Crystal record: RbZnGaBr6 (P312)

RbZnGaBr6 was modelled from RbCdInCl6 (P312) by replacing Cl by Br, then replacing Cd by Zn, then replacing In by Ga.

The DFT code relaxed the cell in r2SCAN, with the DFT code's soft PAW datasets, plane waves to 500 eV, Gaussian smearing of 0.02 eV. A copy was also relaxed with the hybrid HSE06 and PBEsol.

Computing times, on virtual CPUs of a shared AMD EPYC server
Method | k-points | One run
r2SCAN | 5×5×4 | 57 s on 1 CPU
PBEsol | 5×5×4 | 32 s on 1 CPU
r2SCAN+D3(BJ)+SOC | 5×5×4 | 62 s on 2 CPUs
RS-DDH | 3×3×2 | 65 s on 1 CPU
HSE06 | 3×3×2 | 87 s on 1 CPU
One run is the wall time to compute the 9-atom cell from scratch, at fixed geometry with those k-points, plus any analysis of its bands, orbitals and charges, which differs between methods. One run of RS-DDH leaves out the run for its permittivity. Semilocal runs correct the energies, forces and stresses of HSE06 for a coarse k-mesh, and a single run's time leaves them out.

The formation energy's elemental references include the Br2 molecule. The HSE06 k-mesh is coarse, which can put its gap about 0.05 eV off.

data_RbZnGaBr6
_symmetry_space_group_name_H-M 'P312'
_symmetry_Int_Tables_number 149
_cell_length_a 6.671
_cell_length_b 6.671
_cell_length_c 7.796
_cell_angle_alpha 90
_cell_angle_beta 90
_cell_angle_gamma 120
loop_
_atom_site_label
_atom_site_fract_x
_atom_site_fract_y
_atom_site_fract_z
Br1 0.638 0.0074 0.3115
Rb1 0 0 0
Zn1 0.3333 0.6667 0.5
Ga1 0.6667 0.3333 0.5

Rb has 6 Br at 3.44 Å; Zn has 6 Br at 2.62 Å; Ga has 6 Br at 2.55 Å.

At 0 K, r2SCAN finds no imaginary vibration at the zone centre.

Property | r2SCAN | HSE06 | PBEsol
Band gap (eV) | 3.01 | 3.71 | 2.51
Formation energy (eV/atom) | −1.276 | −1.183 | −1.142
Volume per atom (Å³) | 33.39 | 33.95 | 32.60
Mean static permittivity | 8.4 | n/a | 8.5
Bulk modulus (GPa) | n/a | 16 | 17
Harmonic-mean electron mass (m_e) | 0.704 | 0.589 | 0.559

In r2SCAN the gap is nearly direct; the valence edge is mainly Br p; the conduction edge is mainly Ga s and Br p. The hybrid RS-DDH in a DFT program disagrees on the band gap, giving 4.84 eV.